SrCrF6 (R-3)

SrCrF6 was derived from CaCrF6 (R-3) by replacing Ca by Zn, then replacing Zn by Sr.

Method
Structure relaxed by r2SCAN in our DFT code. Also run on that structure: LDA+U (VASP; U = 3 eV on Cr d, U = 5 eV on Zn d). Relaxed separately: PBEsol (our DFT code) and the machine-learned potential PET-OMat-S.

Computing times, on virtual CPUs of a shared AMD EPYC server
Method | k-points | One run
r2SCAN (our DFT code) | 9×9×9 | 2.5 min on 1 CPU
PBEsol (our DFT code) | 9×9×9 | 1.7 min on 1 CPU
LDA+U (VASP) | 9×9×9 | not given
r2SCAN+rVV10 (our DFT code) | 9×9×9 | 72 s on 1 CPU
MVS (VASP) | 9×9×9 | not given
PET-OMat-S | n/a | under 1 s on 1 CPU
PBEsol+DMFT (w2dynamics) | 8×8×8 | not given
One run is the wall time to compute the 8-atom cell from scratch, at fixed geometry with those k-points, plus any analysis of its bands, orbitals and charges, which differs between methods. DMFT's k-points and times are for primitive cells, which can have fewer atoms, and one run covers its bands and all the iterations of its loop.

The density of states is a broadened average over interpolated bands, and can be 20% or more from the value at the Fermi level itself. Bulk SrCrF6 was computed with parallel spins. At its relaxed geometry under PBEsol, the lower of two antiparallel starts ends within 15 meV per magnetic atom, so the true order is left open.

Structure
{"space_group": "R-3 (No. 148, hexagonal axes)", "abc_angstrom": [5.303, 5.303, 14.742], "angles": [90, 90, 120], "sites": [["F", "18f", 0.044, 0.3979, 0.0945], ["Sr", "3a", 0, 0, 0], ["Cr", "3b", 0, 0, 0.5]]}

Stability
At 0 K, r2SCAN finds no imaginary vibration at the zone centre.

Properties
Property | Method and value
Band gap (eV) | r2SCAN gives 0.73, PBEsol gives 0.00, LDA+U gives 1.24
Formation energy (eV/atom) | r2SCAN gives −3.333, PBEsol gives −3.042
Spin moment per atom (μB) | r2SCAN gives 0.25, PBEsol gives 0.25, LDA+U gives 0.25
Volume per atom (Å³) | r2SCAN gives 14.96, PBEsol gives 17.22, PET-OMat-S gives 18.08
Bulk modulus (GPa) | PET-OMat-S gives 17
Density of states at E_F (states/eV per atom) | PBEsol gives 0.98

In r2SCAN the valence edge is mainly Cr d and F p; the conduction edge is mainly Cr d and F p. The hybrid HSE06 in our DFT code has no result, as it relaxes the crystal to another structure. Dynamical mean-field theory (PBEsol+DMFT in w2dynamics; U = 5.7 eV and J = 0.7 eV on Cr d; a static U of 12 eV on F p) describes the paramagnet at 600 K. Such results depend on U and J, and a gap is typically 0.6 eV off. The paramagnet is an insulator, whose states are 79% Cr d just below the gap and 86% just above. It has a gap of about 0.7 eV and unscreened d moments of up to 2.0 μB.

Experiment
A sample of this composition has been made, with a cell that fits R-3m (quoted by Siebert et al., 1972).